Relaxed structures: InGaS3

In InGaS3, every S atom was replaced by O or Se. Each began in the structure of InGaS3, and the atoms and the lattice relaxed within its symmetry.

InGaS3 (P63/mmc), unstable to distortion according to a learned potential, relaxed in optB88-vdW (CP2K):
{"group": "P6_3/mmc", "cell": {"a": 4.026, "c": 15.62}, "sites": [["Ga", "2c", "1/3", "2/3", 0.25], ["In", "2a", 0, 0, 0], ["S", "2b", 0, 0, 0.25], ["S", "4f", "1/3", "2/3", 0.0876]]}

InGaO3 (P63/mmc), relaxed in optB88-vdW (CP2K):
{"group": "P6_3/mmc", "cell": {"a": 3.377, "c": 12.214}, "sites": [["Ga", "2c", "1/3", "2/3", 0.25], ["In", "2a", 0, 0, 0], ["O", "2b", 0, 0, 0.25], ["O", "4f", "1/3", "2/3", 0.0872]]}

InGaSe3 (P63/mmc), unstable to distortion according to a learned potential, relaxed in optB88-vdW (CP2K):
{"group": "P6_3/mmc", "cell": {"a": 4.272, "c": 16.586}, "sites": [["Ga", "2c", "1/3", "2/3", 0.25], ["In", "2a", 0, 0, 0], ["Se", "2b", 0, 0, 0.25], ["Se", "4f", "1/3", "2/3", 0.0872]]}

InGaSe3 (P63/mmc), held on the lattice of InGaS3, relaxed in optB88-vdW (CP2K):
{"group": "P6_3/mmc", "cell": {"a": 4.026, "c": 15.623}, "sites": [["Ga", "2c", "1/3", "2/3", 0.25], ["In", "2a", 0, 0, 0], ["Se", "2b", 0, 0, 0.25], ["Se", "4f", "1/3", "2/3", 0.089]]}
